Relaxed structures: LaAgO3

The crystal structure of LaAgO3 was changed from R-3c to Pm-3m or R3c. The composition was held, and the atoms and the lattice relaxed within each structure's symmetry.

LaAgO3 (R-3c), started as R-3c, unstable to distortion according to a learned potential, relaxed in PBEsol (Quantum ESPRESSO):
{"group": "R-3c", "cell": {"a": 5.869, "c": 13.33}, "sites": [["Ag", "6b", 0, 0, 0], ["La", "6a", 0, 0, 0.25], ["O", "18e", 0, 0.4027, 0.75]]}

LaAgO3 (R-3c), started as R-3c, unstable to distortion according to a learned potential, relaxed in revPBE (SIESTA):
{"group": "R-3c", "cell": {"a": 6.007, "c": 13.777}, "sites": [["Ag", "6b", 0, 0, 0], ["La", "6a", 0, 0, 0.25], ["O", "18e", 0, 0.398, 0.75]]}

LaAgO3 (Pm-3m), unstable to distortion according to a learned potential, relaxed in PBEsol (Quantum ESPRESSO):
{"group": "Pm-3m", "cell": {"a": 4.042}, "sites": [["Ag", "1a", 0, 0, 0], ["La", "1b", 0.5, 0.5, 0.5], ["O", "3d", 0, 0, 0.5]]}

LaAgO3 (Pm-3m), unstable to distortion according to a learned potential, relaxed in revPBE (SIESTA):
{"group": "Pm-3m", "cell": {"a": 4.141}, "sites": [["Ag", "1a", 0, 0, 0], ["La", "1b", 0.5, 0.5, 0.5], ["O", "3d", 0, 0, 0.5]]}
